Relaxed structures: In3Al2P5

Films of In3Al2P5 with (11-20) faces were cut to different thicknesses. Each has the bulk's composition, and bare surfaces. Indices refer to the conventional cell of the ordered crystal (R3m). On the cubic axes of the simpler crystal in which Al and In aren't told apart, (11-20) is of the type {110}. The in-plane lattice was held at the bulk's, and all atoms relaxed.

The (11-20) surface of In3Al2P5 (R3m), 4.1 Å film, relaxed in PBE (Quantum ESPRESSO):
20
Lattice="16.8739 0.001 0 -0.9885 7.0029 0 0 0 15.0409" pbc="T T F"
P 11.195 0.292 6.205
P 7.129 4.371 6.162
P 0.248 5.833 6.205
P 3.983 1.508 6.441
P 13.947 2.963 6.44
In 9.369 5.088 7.146
Al 13.23 0.861 7.219
In 16.241 3.698 7.246
Al 2.274 6.414 7.227
In 6.277 2.242 7.259
In 16.735 0.196 7.795
Al 2.768 2.913 7.813
Al 12.736 4.362 7.822
In 5.783 5.743 7.782
In 9.863 1.586 7.895
P 3.489 5.01 8.6
P 13.452 6.464 8.601
P 0.742 2.331 8.836
P 10.701 3.793 8.835
P 7.623 0.87 8.879

The (11-20) surface of In3Al2P5 (R3m), 6.1 Å film, relaxed in PBE (Quantum ESPRESSO):
30
Lattice="16.8739 0.001 0 -0.9885 7.0029 0 0 0 17.0814" pbc="T T F"
P 11.113 0.429 6.202
P 6.914 4.59 6.18
P 0.102 6.016 6.214
P 3.817 1.659 6.431
P 13.785 3.106 6.428
In 9.355 5.074 6.739
In 6.271 2.216 6.793
In 16.238 3.665 6.79
Al 13.276 0.869 6.963
Al 2.276 6.437 6.971
P 7.645 0.907 8.541
In 10.223 1.252 8.541
P 0.714 2.349 8.541
Al 3.09 2.591 8.541
P 10.668 3.783 8.541
Al 13.054 4.03 8.541
P 3.447 5.045 8.541
In 6.062 5.402 8.541
P 13.447 6.479 8.541
In -0.827 6.85 8.541
Al 13.276 0.869 10.118
Al 2.276 6.437 10.111
In 6.271 2.216 10.289
In 16.238 3.665 10.291
In 9.355 5.074 10.343
P 3.817 1.659 10.65
P 13.785 3.106 10.653
P 11.113 0.429 10.879
P 6.914 4.59 10.901
P 0.102 6.016 10.867

The (11-20) surface of In3Al2P5 (R3m), 8.2 Å film, relaxed in PBE (Quantum ESPRESSO):
40
Lattice="16.8739 0.001 0 -0.9885 7.0029 0 0 0 19.1219" pbc="T T F"
P 6.942 4.577 6.107
P 11.11 0.432 6.152
P 0.118 6.003 6.165
P 3.786 1.67 6.48
P 13.804 3.105 6.475
In 9.338 5.115 6.827
In 6.215 2.28 6.905
In 16.231 3.713 6.929
Al 13.214 0.901 7.069
Al 2.225 6.467 7.086
In 6.002 5.48 8.345
In -0.922 6.922 8.348
In 10.105 1.329 8.357
Al 3.037 2.666 8.505
Al 13.015 4.099 8.485
P 7.563 0.961 8.594
P 0.674 2.384 8.632
P 10.646 3.819 8.584
P 3.429 5.092 8.592
P 13.392 6.526 8.598
P 11.141 0.318 10.538
P 3.923 1.59 10.53
P 13.887 3.025 10.524
P 7.069 4.462 10.528
P 0.18 5.886 10.49
Al 13.509 0.598 10.637
Al 2.543 6.168 10.617
In 6.496 1.979 10.777
In -0.428 3.421 10.773
In 9.61 4.831 10.765
Al 2.719 2.966 12.036
Al 12.719 4.403 12.052
In 16.725 0.212 12.193
In 5.721 5.781 12.217
In 9.832 1.613 12.295
P 3.291 5.171 12.642
P 13.31 6.606 12.647
P 7.436 1.075 13.015
P 0.612 2.501 12.957
P 10.616 3.933 12.97
